Relaxed structures: Sn2Ge3STe4

In Sn2Ge3STe4, one Ge atom in 9 (6-fold site) was replaced by Li, Ga or Bi. All runs used one cell of 30 atoms, in which the atoms and the lattice relaxed.

Sn2Ge3STe4 (Cm), relaxed in PBEsol:
{"group": "Cm", "cell": {"a": 7.434, "b": 20.899, "c": 4.306, "beta": 124.36}, "sites": [["Ge", "2a", 0.3521, 0, 0.9662], ["Ge", "4b", 0.4363, 0.4121, 0.01], ["S", "2a", 0.4602, 0.5, 0.6301], ["Sn", "4b", 0.3984, 0.2012, 0.0082], ["Te", "4b", 0.4055, 0.3125, 0.5472], ["Te", "4b", 0.4061, 0.0955, 0.544]]}

Sn2Ge3STe4 (Cm), relaxed in HSE06:
{"group": "Cm", "cell": {"a": 7.683, "b": 20.848, "c": 4.523, "beta": 125.03}, "sites": [["Ge", "2a", 0.1388, 0.5, 0.0447], ["Ge", "4b", 0.0501, 0.0876, 0.9956], ["S", "2a", 0.015, 0, 0.3306], ["Sn", "4b", 0.1131, 0.2979, 0.0133], ["Te", "4b", 0.0969, 0.189, 0.4397], ["Te", "4b", 0.1105, 0.4031, 0.4563]]}

Li substituting for Ge (6-fold site) in Sn2Ge3STe4 (Cm), 1 in 9, relaxed in r2SCAN:
30
Lattice="-2.4703 -0.0007 -7.2875 10.1977 -0.0113 -3.7669 -1.2245 -10.5248 -3.6479" pbc="T T T"
S 4.647 -10.496 -12.282
Ge 6.827 -10.487 -11.215
Sn 7.005 -6.355 -11.052
Ge 7.359 -1.833 -11.135
Ge 3.541 -8.694 -10.993
Te 5.562 -8.501 -8.968
Te 5.54 -3.998 -8.963
Te 1.696 -2.035 -9.002
Te -2.122 -8.499 -8.95
Te 1.75 -6.523 -8.92
Te -2.05 -4.049 -8.902
S 1.994 -10.514 -8.567
Li 8.582 -8.783 -7.566
Ge 0.308 -0.026 -7.517
Sn 8.186 -4.209 -7.443
Ge 4.725 -1.819 -7.393
Ge 0.89 -8.675 -7.303
Sn 4.369 -6.302 -7.342
Sn 0.535 -4.275 -7.291
Te 6.705 -2.012 -5.378
Te 2.947 -8.5 -5.329
Te 6.807 -6.519 -5.303
Te -0.846 -6.417 -5.273
Te 2.97 -4.02 -5.283
Te -0.859 -1.997 -5.313
Ge 5.375 -0.021 -3.837
Sn 1.758 -6.319 -3.698
Sn 5.588 -4.219 -3.718
Ge 2.128 -1.849 -3.66
S 0.694 -0.111 -1.363

Li substituting for Ge (6-fold site) in Sn2Ge3STe4 (Cm), 1 in 9, relaxed in PBEsol:
30
Lattice="-2.5525 -0.0684 -6.9902 9.7894 0.03 -3.3599 -1.336 -10.5687 -3.573" pbc="T T T"
S 4.114 -10.5 -11.803
Ge 6.125 -10.566 -10.515
Ge 2.947 -8.747 -10.398
Sn 2.727 -4.34 -10.376
Ge 6.721 -1.874 -10.432
Sn 6.481 -6.391 -10.318
Te -2.047 -8.576 -8.583
Te -2.112 -4.009 -8.641
Te 5.251 -3.927 -8.559
Te 1.547 -2.052 -8.575
Te 5.292 -8.531 -8.505
Te 1.544 -6.598 -8.54
S 1.625 -10.514 -8.369
Ge 0.074 -0.075 -7.095
Ge 0.439 -8.741 -6.942
Sn 4.052 -6.341 -6.894
Sn 0.303 -4.365 -6.867
Ge 4.228 -1.897 -6.918
Li 7.762 -8.992 -6.832
Sn 7.699 -4.241 -6.841
Te 2.915 -8.531 -5.069
Te -0.876 -6.575 -5.077
Te 2.835 -3.934 -5.101
Te -0.858 -2.029 -5.109
Te 6.529 -6.551 -5.013
Te 6.505 -1.993 -5.028
Sn 1.63 -6.363 -3.457
Ge 4.989 -0.009 -3.527
Ge 1.811 -1.869 -3.434
S 0.645 -0.007 -1.412

Li substituting for Ge (6-fold site) in Sn2Ge3STe4 (Cm), 1 in 9, relaxed in HSE06:
30
Lattice="-2.5041 0.0038 -7.3196 10.1529 -0.0191 -3.7209 -1.2321 -10.4212 -3.6607" pbc="T T T"
S 4.568 -10.399 -12.273
Ge 6.726 -10.395 -11.199
Ge 7.275 -1.842 -11.091
Ge 3.469 -8.595 -10.978
Sn 6.924 -6.291 -11.048
Te -2.114 -8.418 -8.97
Te 5.493 -8.421 -8.983
Te 5.506 -3.959 -8.968
Te 1.664 -1.997 -9.026
Te 1.718 -6.459 -8.942
Te -2.065 -4.003 -8.935
S 1.924 -10.412 -8.571
Li 8.574 -8.685 -7.493
Ge 0.239 -0.019 -7.539
Sn 8.115 -4.188 -7.421
Ge 4.68 -1.828 -7.359
Ge 0.84 -8.57 -7.298
Sn 4.305 -6.227 -7.348
Sn 0.497 -4.233 -7.31
Te 6.69 -1.984 -5.366
Te 2.92 -8.428 -5.344
Te 6.795 -6.481 -5.299
Te -0.853 -6.366 -5.301
Te 2.962 -3.966 -5.282
Te -0.873 -1.965 -5.329
Ge 5.297 -0.016 -3.834
Sn 1.721 -6.251 -3.714
Sn 5.553 -4.205 -3.722
Ge 2.095 -1.849 -3.621
S 0.667 -0.105 -1.349

Ga substituting for Ge (6-fold site) in Sn2Ge3STe4 (Cm), 1 in 9, relaxed in r2SCAN:
30
Lattice="-2.5082 -0.0211 -7.4849 10.1596 0.0363 -3.7948 -1.2987 -10.3762 -3.7594" pbc="T T T"
S 4.508 -10.347 -12.519
Sn 6.848 -6.204 -11.326
Ge 7.247 -1.78 -11.315
Ge 3.421 -8.544 -11.246
Te 5.452 -8.376 -9.222
Te 1.65 -2.023 -9.246
Te -2.111 -8.42 -9.141
Te 1.668 -6.441 -9.138
Te -2.124 -3.967 -9.134
Te 5.465 -3.91 -9.137
S 1.905 -10.367 -8.759
Ge 0.284 -0.021 -7.735
Ge 7.993 0.022 -7.712
Sn 4.252 -6.2 -7.561
Sn 8.075 -4.14 -7.634
Ge 0.797 -8.538 -7.503
Ga 8.366 -8.433 -7.486
Sn 0.44 -4.206 -7.535
Ge 4.683 -1.79 -7.497
Te 2.882 -8.378 -5.47
Te -0.903 -1.998 -5.483
Te 6.692 -1.991 -5.49
Te -0.866 -6.374 -5.439
Te 6.75 -6.439 -5.442
Te 2.925 -3.937 -5.382
Ge 5.374 0.003 -3.954
Sn 1.69 -6.211 -3.818
Sn 5.524 -4.171 -3.846
Ge 2.118 -1.819 -3.718
S 0.654 -0.017 -1.297

Ga substituting for Ge (6-fold site) in Sn2Ge3STe4 (Cm), 1 in 9, relaxed in PBEsol (doubtful: it relaxed to a cell whose proportions differ from the given one's by over 8%):
30
Lattice="-2.5482 -0.0312 -7.0276 9.8071 0.0112 -3.3904 -1.2991 -10.5297 -3.5502" pbc="T T T"
S 4.101 -10.507 -11.805
Ge 6.74 -1.867 -10.477
Ge 2.983 -8.711 -10.426
Sn 6.513 -6.36 -10.385
Sn 2.763 -4.308 -10.433
Te -2.102 -3.967 -8.664
Te -2.007 -8.55 -8.597
Te 5.286 -8.501 -8.565
Te 1.565 -6.554 -8.567
Te 5.279 -3.906 -8.593
Te 1.586 -2.038 -8.615
S 1.681 -10.494 -8.353
Ge 0.117 -0.05 -7.154
Ge 0.504 -8.71 -6.978
Ge 7.454 -0.011 -7.005
Sn 4.067 -6.281 -6.912
Sn 0.343 -4.305 -6.895
Sn 7.74 -4.239 -6.881
Ge 4.265 -1.879 -6.924
Ga 7.868 -8.759 -6.836
Te 2.928 -8.502 -5.081
Te -0.843 -6.535 -5.107
Te 2.846 -3.929 -5.087
Te -0.856 -1.996 -5.128
Te 6.545 -6.547 -5.026
Te 6.537 -2.001 -5.046
Sn 1.657 -6.332 -3.461
Ge 5.023 -0.012 -3.539
Ge 1.822 -1.834 -3.38
S 0.688 -0.043 -1.468

Ga substituting for Ge (6-fold site) in Sn2Ge3STe4 (Cm), 1 in 9, relaxed in HSE06:
30
Lattice="-2.5245 -0.0153 -7.4192 10.1362 0.0383 -3.7315 -1.3061 -10.3872 -3.7188" pbc="T T T"
S 4.471 -10.351 -12.398
Ge 6.628 -10.353 -11.328
Sn 6.802 -6.211 -11.18
Ge 7.212 -1.784 -11.177
Ge 3.378 -8.544 -11.121
Te -2.133 -8.425 -9.053
Te 5.407 -8.39 -9.118
Te 1.654 -6.446 -9.056
Te -2.137 -3.981 -9.051
Te 5.451 -3.902 -9.053
Te 1.632 -2.016 -9.145
Ge 0.244 -0.012 -7.647
Sn 4.23 -6.187 -7.467
Sn 0.424 -4.214 -7.451
Sn 8.052 -4.137 -7.535
Ge 0.778 -8.529 -7.406
Ga 8.322 -8.439 -7.381
Ge 4.661 -1.794 -7.404
Te 2.866 -8.388 -5.419
Te -0.863 -6.378 -5.406
Te 6.729 -6.445 -5.373
Te -0.904 -1.99 -5.433
Te 6.672 -1.988 -5.42
Te 2.918 -3.931 -5.33
S 3.181 0.009 -4.94
Ge 5.33 0.005 -3.88
Sn 1.685 -6.211 -3.768
Sn 5.503 -4.17 -3.787
Ge 2.1 -1.817 -3.645
S 0.661 -0.038 -1.31

Bi substituting for Ge (6-fold site) in Sn2Ge3STe4 (Cm), 1 in 9, relaxed in r2SCAN:
30
Lattice="-2.5412 0.0287 -7.4801 10.3239 -0.02 -3.8055 -1.237 -10.4003 -3.7081" pbc="T T T"
Ge -0.691 -10.374 -11.352
Ge 7.043 -10.399 -11.331
Ge 3.489 -8.666 -11.337
Sn 6.943 -6.203 -11.318
Ge 7.471 -1.785 -11.282
Te 5.421 -8.341 -9.243
Te 5.565 -3.899 -9.153
Te 1.728 -2.046 -9.227
Te -2.137 -8.38 -9.104
Te 1.67 -6.48 -9.145
Te -2.147 -3.934 -9.104
S 6.073 0.001 -8.699
Ge 4.315 -10.371 -7.615
Sn 4.305 -6.143 -7.561
Sn 0.472 -4.196 -7.585
Sn 8.176 -4.149 -7.592
Ge 0.896 -8.601 -7.472
Bi 8.395 -8.616 -7.531
Ge 4.818 -1.771 -7.512
Te 2.922 -8.362 -5.465
Te 6.839 -6.567 -5.476
Te 6.773 -2.015 -5.468
Te -0.915 -6.377 -5.437
Te 2.964 -3.934 -5.373
Te -0.902 -1.997 -5.413
S 3.359 -0.007 -4.918
Sn 1.757 -6.199 -3.775
Sn 5.576 -4.179 -3.845
Ge 2.211 -1.803 -3.694
S 0.942 -0.105 -1.242

Bi substituting for Ge (6-fold site) in Sn2Ge3STe4 (Cm), 1 in 9, relaxed in PBEsol:
30
Lattice="-2.5587 0.0458 -7.1364 9.8966 -0.0387 -3.4614 -1.222 -10.4424 -3.522" pbc="T T T"
Ge -0.977 -10.392 -10.747
Ge 6.36 -10.431 -10.626
Ge 2.95 -8.61 -10.584
Sn 6.593 -6.233 -10.556
Sn 2.83 -4.123 -10.572
Ge 6.924 -1.817 -10.573
Te -2.008 -8.433 -8.664
Te 5.237 -8.417 -8.72
Te 1.613 -6.545 -8.714
Te -2.103 -3.904 -8.737
Te 5.345 -3.897 -8.67
Te 1.694 -1.975 -8.701
S 5.492 -0.025 -8.314
Ge 3.911 -10.419 -7.151
Sn 0.411 -4.14 -7.059
Ge 0.631 -8.583 -7.036
Sn 4.107 -6.164 -7.015
Sn 7.853 -4.181 -6.991
Ge 4.396 -1.858 -6.958
Bi 7.925 -8.698 -6.945
Te -0.803 -6.493 -5.233
Te -0.785 -1.968 -5.152
Te 2.925 -8.45 -5.145
Te 6.57 -6.612 -5.08
Te 2.885 -3.932 -5.114
Te 6.663 -2.017 -5.087
S 3.051 -0.02 -4.828
Sn 1.703 -6.248 -3.475
Ge 1.957 -1.798 -3.422
S 0.815 -0.136 -1.435

Bi substituting for Ge (6-fold site) in Sn2Ge3STe4 (Cm), 1 in 9, relaxed in HSE06:
30
Lattice="-2.5546 0.0202 -7.4186 10.2529 -0.0157 -3.7316 -1.2515 -10.4173 -3.6867" pbc="T T T"
Ge -0.753 -10.4 -11.229
Ge 6.903 -10.419 -11.189
Ge 3.398 -8.658 -11.203
Sn 6.865 -6.213 -11.184
Ge 7.371 -1.79 -11.141
Te 5.359 -8.368 -9.15
Te 1.649 -6.486 -9.073
Te 5.516 -3.909 -9.066
Te 1.685 -2.046 -9.134
Te -2.163 -8.415 -9.041
Te -2.159 -3.942 -9.041
S 5.982 0.001 -8.605
Ge 4.217 -10.392 -7.524
Sn 4.261 -6.152 -7.47
Sn 0.442 -4.208 -7.506
Sn 8.107 -4.164 -7.488
Ge 0.846 -8.605 -7.402
Bi 8.333 -8.631 -7.439
Ge 4.75 -1.793 -7.409
Te 2.89 -8.388 -5.416
Te 6.795 -6.565 -5.413
Te -0.909 -6.4 -5.406
Te -0.919 -1.998 -5.376
Te 6.725 -2.014 -5.401
Te 2.943 -3.941 -5.326
S 3.31 -0.009 -4.884
Sn 5.535 -4.193 -3.783
Sn 1.74 -6.201 -3.727
Ge 2.17 -1.814 -3.643
S 0.939 -0.098 -1.245
